Relaxed structures: ScInO3

A uniaxial stress strained ScInO3 along [11-20]. Positive strain is tensile. The atoms and the rest of the lattice relaxed, so that the only stress is the imposed one.

ScInO3 (R32), -0.8% uniaxial strain along [11-20], relaxed in PBEsol (VASP):
{"group": "C2", "cell": {"a": 9.397, "b": 5.364, "c": 5.758, "beta": 122.88}, "sites": [["In", "4c", 0.1069, 0.5006, 0.8192], ["O", "2a", 0, 0.7107, 0], ["O", "2b", 0, 0.8086, 0.5], ["O", "4c", 0.1439, 0.1437, 0.0001], ["O", "4c", 0.1541, 0.3465, 0.5003], ["Sc", "4c", 0.1064, 0.9996, 0.3177]]}

ScInO3 (R32), +0.8% uniaxial strain along [11-20], relaxed in PBEsol (VASP):
{"group": "C2", "cell": {"a": 9.337, "b": 5.451, "c": 5.733, "beta": 122.95}, "sites": [["In", "4c", 0.1063, 0.4994, 0.8203], ["O", "2a", 0, 0.713, 0], ["O", "2b", 0, 0.8072, 0.5], ["O", "4c", 0.1442, 0.1444, 0.9999], ["O", "4c", 0.1538, 0.3457, 0.4996], ["Sc", "4c", 0.1058, 0.0003, 0.3188]]}

ScInO3 (R32), +1.6% uniaxial strain along [11-20], relaxed in PBEsol (VASP):
{"group": "C2", "cell": {"a": 9.309, "b": 5.494, "c": 5.721, "beta": 122.98}, "sites": [["In", "4c", 0.106, 0.4989, 0.8209], ["O", "2a", 0, 0.714, 0], ["O", "2b", 0, 0.8067, 0.5], ["O", "4c", 0.1443, 0.1446, 0.9997], ["O", "4c", 0.1537, 0.3455, 0.4992], ["Sc", "4c", 0.1056, 0.0006, 0.3194]]}

ScInO3 (R32), +1.6% uniaxial strain along [11-20], other dimensions held, relaxed in PBEsol (VASP):
{"group": "C2", "cell": {"a": 9.366, "b": 5.494, "c": 5.745, "beta": 122.92}, "sites": [["In", "4c", 0.1061, 0.4992, 0.8203], ["O", "2a", 0, 0.7134, 0], ["O", "2b", 0, 0.8072, 0.5], ["O", "4c", 0.1442, 0.1443, 0.9996], ["O", "4c", 0.1538, 0.3457, 0.4993], ["Sc", "4c", 0.1056, 0.0005, 0.3188]]}
